Relaxed structures: Na4LiBr5

A uniaxial stress strained Na4LiBr5 along [001]. Positive strain is tensile. The atoms and the rest of the lattice relaxed, so that the only stress is the imposed one.

Na4LiBr5 (I4/mmm), -1% uniaxial strain along [001], relaxed in PBE:
{"group": "I4/mmm", "cell": {"a": 4.228, "c": 29.273}, "sites": [["Br", "2b", 0, 0, 0.5], ["Br", "4e", 0, 0, 0.0946], ["Br", "4e", 0, 0, 0.3009], ["Li", "2a", 0, 0, 0], ["Na", "4e", 0, 0, 0.1979], ["Na", "4e", 0, 0, 0.4024]]}

Na4LiBr5 (I4/mmm), -0.5% uniaxial strain along [001], relaxed in PBE:
{"group": "I4/mmm", "cell": {"a": 4.223, "c": 29.421}, "sites": [["Br", "2b", 0, 0, 0.5], ["Br", "4e", 0, 0, 0.0947], ["Br", "4e", 0, 0, 0.3009], ["Li", "2a", 0, 0, 0], ["Na", "4e", 0, 0, 0.198], ["Na", "4e", 0, 0, 0.4024]]}

Na4LiBr5 (I4/mmm), +0.5% uniaxial strain along [001], relaxed in PBE:
{"group": "I4/mmm", "cell": {"a": 4.213, "c": 29.717}, "sites": [["Br", "2b", 0, 0, 0.5], ["Br", "4e", 0, 0, 0.0947], ["Br", "4e", 0, 0, 0.301], ["Li", "2a", 0, 0, 0], ["Na", "4e", 0, 0, 0.198], ["Na", "4e", 0, 0, 0.4026]]}

Na4LiBr5 (I4/mmm), +1% uniaxial strain along [001], relaxed in PBE:
{"group": "I4/mmm", "cell": {"a": 4.209, "c": 29.865}, "sites": [["Br", "2b", 0, 0, 0.5], ["Br", "4e", 0, 0, 0.0947], ["Br", "4e", 0, 0, 0.3011], ["Li", "2a", 0, 0, 0], ["Na", "4e", 0, 0, 0.198], ["Na", "4e", 0, 0, 0.4027]]}

Na4LiBr5 (I4/mmm), +1% uniaxial strain along [001], other dimensions held, relaxed in PBE:
{"group": "I4/mmm", "cell": {"a": 4.218, "c": 29.865}, "sites": [["Br", "2b", 0, 0, 0.5], ["Br", "4e", 0, 0, 0.0946], ["Br", "4e", 0, 0, 0.3011], ["Li", "2a", 0, 0, 0], ["Na", "4e", 0, 0, 0.198], ["Na", "4e", 0, 0, 0.4028]]}
